Relaxed structures: Co2Ni2Cu

Biaxial strain was applied to Co2Ni2Cu in the (0001) plane. Positive strain is tensile. The atoms and the rest of the lattice relaxed, so that the only stress is the imposed one.

Co2Ni2Cu (R3m), -0.75% biaxial strain in the (0001) plane, spin-polarized, relaxed in LDA (Quantum ESPRESSO) (doubtful):
{"group": "R3m", "cell": {"a": 2.406, "c": 30.117}, "sites": [["Co", "3a", 0, 0, 0.5998], ["Co", "3a", 0, 0, 0.8016], ["Cu", "3a", 0, 0, 0.3998], ["Ni", "3a", 0, 0, 0.2004], ["Ni", "3a", 0, 0, 0.9984]]}

Co2Ni2Cu (R3m), +0.75% biaxial strain in the (0001) plane, spin-polarized, relaxed in LDA (Quantum ESPRESSO) (doubtful):
{"group": "R3m", "cell": {"a": 2.443, "c": 29.847}, "sites": [["Co", "3a", 0, 0, 0.5999], ["Co", "3a", 0, 0, 0.8015], ["Cu", "3a", 0, 0, 0.3998], ["Ni", "3a", 0, 0, 0.2003], ["Ni", "3a", 0, 0, 0.9984]]}

Co2Ni2Cu (R3m), +1.5% biaxial strain in the (0001) plane, spin-polarized, relaxed in LDA (Quantum ESPRESSO) (doubtful):
{"group": "R3m", "cell": {"a": 2.461, "c": 29.707}, "sites": [["Co", "3a", 0, 0, 0.1985], ["Co", "3a", 0, 0, 0.4001], ["Cu", "3a", 0, 0, 0.6002], ["Ni", "3a", 0, 0, 0.0015], ["Ni", "3a", 0, 0, 0.7997]]}

Co2Ni2Cu (R3m), +1.5% biaxial strain in the (0001) plane, other dimensions held, spin-polarized, relaxed in LDA (Quantum ESPRESSO) (doubtful):
{"group": "R3m", "cell": {"a": 2.461, "c": 29.983}, "sites": [["Co", "3a", 0, 0, 0.1984], ["Co", "3a", 0, 0, 0.4001], ["Cu", "3a", 0, 0, 0.6002], ["Ni", "3a", 0, 0, 0.0017], ["Ni", "3a", 0, 0, 0.7996]]}
